Trigonal In3B2AsSb4 from first principles

In3B2AsSb4 was built from In3Ga2AsSb4 (R3m; itself made from InSb by substitution) by replacing Ga by B.

Method
The DFT code relaxed the cell in r2SCAN, with the DFT code's soft PAW datasets, plane waves to 500 eV, Gaussian smearing of 0.1 eV. A copy was also relaxed with PBEsol.

Computing times, on virtual CPUs of a shared AMD EPYC server
Method | k-points | One run
r2SCAN | 8×8×8 | 2.6 min on 1 CPU
PBEsol | 8×8×8 | 1.8 min on 1 CPU
HSE06 | 8×8×8 | 74 s on 16 CPUs
One run is the wall time to compute the 10-atom cell from scratch, at fixed geometry with those k-points, plus any analysis of its bands, orbitals and charges, which differs between methods.

A machine-learned potential finds that this structure, once disturbed, distorts and gains at least 33 meV per atom. The hardness isn't simulated, but is estimated as 0.151 times the shear modulus, by Teter's empirical rule. In tests on known covalent crystals, that was typically within 20% of the measured hardness, and at times 50% off. It leaves out the hardening of real samples by alloying, dopants and other defects.

Structure
The crystal is trigonal (R3m). Its primitive cell in POSCAR format:
In3B2AsSb4
1.0
0 -3.6283 -2.0948
0 3.6283 -2.0948
17.6436 1.2094 2.0948
B As In Sb
2 1 3 4
Direct
0.1878 0.5939 0.7817
0.6056 0.8028 0.4084
0.1095 0.5547 0.6642
0.9868 0.9934 0.9802
0.4052 0.2026 0.6078
0.8058 0.4029 0.2087
0.8806 0.9403 0.8209
0.298 0.149 0.447
0.5197 0.7598 0.2795
0.701 0.3505 0.0516

Properties
Property | r2SCAN | PBEsol
Formation energy (eV/atom) | 0.204 | 0.314
Volume per atom (Å³) | 26.82 | 26.20
Bulk modulus (GPa) | n/a | 56
Vickers hardness estimate (GPa) | n/a | 3.8

It has no band gap in r2SCAN.

Stability
At 0 K, r2SCAN finds no imaginary vibration at the zone centre, though the machine-learned potential PET-OMAD-S finds a vibration that is very soft or unstable. In r2SCAN it is unstable against its elements.